Relaxed structures: CoCl3

Sheets with different numbers of (0001) layers were taken from layered CoCl3, stacked as in the bulk. Each sheet stands free in vacuum, and its atoms and in-plane lattice relaxed.

CoCl3 (P-31m), relaxed in r2SCAN+rVV10:
{"group": "P-31m", "cell": {"a": 5.715, "c": 5.75}, "sites": [["Cl", "6k", 0, 0.3544, 0.2197], ["Co", "2c", "1/3", "2/3", 0]]}

CoCl3 (P-31m), relaxed in rVV10:
{"group": "P-31m", "cell": {"a": 5.794, "c": 5.704}, "sites": [["Cl", "6k", 0, 0.3534, 0.2241], ["Co", "2c", "1/3", "2/3", 0]]}

A sheet of CoCl3 (P-31m), 1 layer, relaxed in r2SCAN+rVV10:
8
Lattice="5.7233 0 0 -2.8617 4.9566 0 0 0 15.557" pbc="T T F"
Cl 3.686 0 6.513
Cl 1.019 1.764 6.513
Cl -1.843 3.192 6.513
Co 2.862 1.652 7.779
Co 0 3.304 7.779
Cl 2.037 0 9.044
Cl -1.019 1.764 9.044
Cl 1.843 3.192 9.044

A sheet of CoCl3 (P-31m), 1 layer, relaxed in rVV10:
8
Lattice="5.8005 0 0 -2.9003 5.0234 0 0 0 15.557" pbc="T T F"
Cl 3.739 0 6.496
Cl 1.031 1.785 6.496
Cl -1.87 3.238 6.496
Co 2.9 1.674 7.779
Co 0 3.349 7.779
Cl 2.061 0 9.061
Cl -1.031 1.785 9.061
Cl 1.87 3.238 9.061

A sheet of CoCl3 (P-31m), 2 layers, relaxed in r2SCAN+rVV10:
16
Lattice="5.7192 0 0 -2.8596 4.9529 0 0 0 21.2609" pbc="T T F"
Cl 3.682 0 6.48
Cl 1.019 1.764 6.48
Cl -1.841 3.189 6.48
Co 2.86 1.651 7.747
Co 0 3.302 7.747
Cl 2.026 0 9.01
Cl -1.013 1.754 9.01
Cl 1.847 3.198 9.01
Cl 3.693 0 12.251
Cl 1.013 1.754 12.251
Cl -1.847 3.198 12.251
Co 2.86 1.651 13.514
Co 0 3.302 13.514
Cl 2.037 0 14.781
Cl -1.019 1.764 14.781
Cl 1.841 3.189 14.781

A sheet of CoCl3 (P-31m), 2 layers, relaxed in rVV10:
16
Lattice="5.7969 0 0 -2.8985 5.0203 0 0 0 21.2609" pbc="T T F"
Cl 3.734 0 6.483
Cl 1.032 1.787 6.483
Cl -1.867 3.234 6.483
Co 2.898 1.673 7.768
Co 0 3.347 7.768
Cl 2.046 0 9.045
Cl -1.023 1.772 9.045
Cl 1.875 3.248 9.045
Cl 3.751 0 12.216
Cl 1.023 1.772 12.216
Cl -1.875 3.248 12.216
Co 2.898 1.673 13.493
Co 0 3.347 13.493
Cl 2.063 0 14.778
Cl -1.032 1.787 14.778
Cl 1.867 3.234 14.778

A sheet of CoCl3 (P-31m), 3 layers, relaxed in r2SCAN+rVV10:
24
Lattice="5.7179 0 0 -2.859 4.9519 0 0 0 26.9647" pbc="T T F"
Cl 3.681 0 6.469
Cl 1.018 1.764 6.469
Cl -1.84 3.188 6.469
Co 2.859 1.651 7.736
Co 0 3.301 7.736
Cl 2.024 0 8.999
Cl -1.012 1.753 8.999
Cl 1.847 3.199 8.999
Cl 3.691 0 12.219
Cl 1.014 1.756 12.219
Cl -1.845 3.196 12.219
Co 2.859 1.651 13.482
Co 0 3.301 13.482
Cl 2.027 0 14.745
Cl -1.014 1.756 14.745
Cl 1.845 3.196 14.745
Cl 3.694 0 17.966
Cl 1.012 1.753 17.966
Cl -1.847 3.199 17.966
Co 2.859 1.651 19.229
Co 0 3.301 19.229
Cl 2.037 0 20.495
Cl -1.018 1.764 20.495
Cl 1.84 3.188 20.495

A sheet of CoCl3 (P-31m), 3 layers, relaxed in rVV10:
24
Lattice="5.7957 0 0 -2.8979 5.0192 0 0 0 26.9647" pbc="T T F"
Cl 3.733 0 6.483
Cl 1.031 1.786 6.483
Cl -1.867 3.233 6.483
Co 2.898 1.673 7.767
Co 0 3.346 7.767
Cl 2.045 0 9.045
Cl -1.023 1.771 9.045
Cl 1.875 3.248 9.045
Cl 3.747 0 12.204
Cl 1.024 1.774 12.204
Cl -1.873 3.245 12.204
Co 2.898 1.673 13.482
Co 0 3.346 13.482
Cl 2.049 0 14.761
Cl -1.024 1.774 14.761
Cl 1.873 3.245 14.761
Cl 3.751 0 17.92
Cl 1.023 1.771 17.92
Cl -1.875 3.248 17.92
Co 2.898 1.673 19.198
Co 0 3.346 19.198
Cl 2.062 0 20.482
Cl -1.031 1.786 20.482
Cl 1.867 3.233 20.482

A sheet of CoCl3 (P-31m), 4 layers, relaxed in r2SCAN+rVV10:
32
Lattice="5.7179 0 0 -2.8589 4.9518 0 0 0 32.6685" pbc="T T F"
Cl 3.681 0 6.461
Cl 1.018 1.764 6.461
Cl -1.84 3.188 6.461
Co 2.859 1.651 7.728
Co 0 3.301 7.728
Cl 2.024 0 8.991
Cl -1.012 1.753 8.991
Cl 1.847 3.199 8.991
Cl 3.69 0 12.207
Cl 1.014 1.756 12.207
Cl -1.845 3.196 12.207
Co 2.859 1.651 13.47
Co 0 3.301 13.47
Cl 2.025 0 14.732
Cl -1.013 1.754 14.732
Cl 1.846 3.198 14.732
Cl 3.693 0 17.937
Cl 1.013 1.754 17.937
Cl -1.846 3.198 17.937
Co 2.859 1.651 19.199
Co 0 3.301 19.199
Cl 2.027 0 20.461
Cl -1.014 1.756 20.461
Cl 1.845 3.196 20.461
Cl 3.693 0 23.678
Cl 1.012 1.753 23.678
Cl -1.847 3.199 23.678
Co 2.859 1.651 24.94
Co 0 3.301 24.94
Cl 2.037 0 26.207
Cl -1.018 1.764 26.207
Cl 1.84 3.188 26.207

A sheet of CoCl3 (P-31m), 4 layers, relaxed in rVV10:
32
Lattice="5.7955 0 0 -2.8977 5.019 0 0 0 32.6685" pbc="T T F"
Cl 3.733 0 6.478
Cl 1.031 1.786 6.478
Cl -1.867 3.233 6.478
Co 2.898 1.673 7.763
Co 0 3.346 7.763
Cl 2.045 0 9.04
Cl -1.023 1.771 9.04
Cl 1.875 3.248 9.04
Cl 3.747 0 12.2
Cl 1.024 1.774 12.2
Cl -1.873 3.245 12.2
Co 2.898 1.673 13.478
Co 0 3.346 13.478
Cl 2.048 0 14.756
Cl -1.024 1.774 14.756
Cl 1.874 3.246 14.756
Cl 3.748 0 17.912
Cl 1.024 1.774 17.912
Cl -1.874 3.246 17.912
Co 2.898 1.673 19.19
Co 0 3.346 19.19
Cl 2.049 0 20.469
Cl -1.024 1.774 20.469
Cl 1.873 3.245 20.469
Cl 3.75 0 23.628
Cl 1.023 1.771 23.628
Cl -1.875 3.248 23.628
Co 2.898 1.673 24.906
Co 0 3.346 24.906
Cl 2.062 0 26.191
Cl -1.031 1.786 26.191
Cl 1.867 3.233 26.191
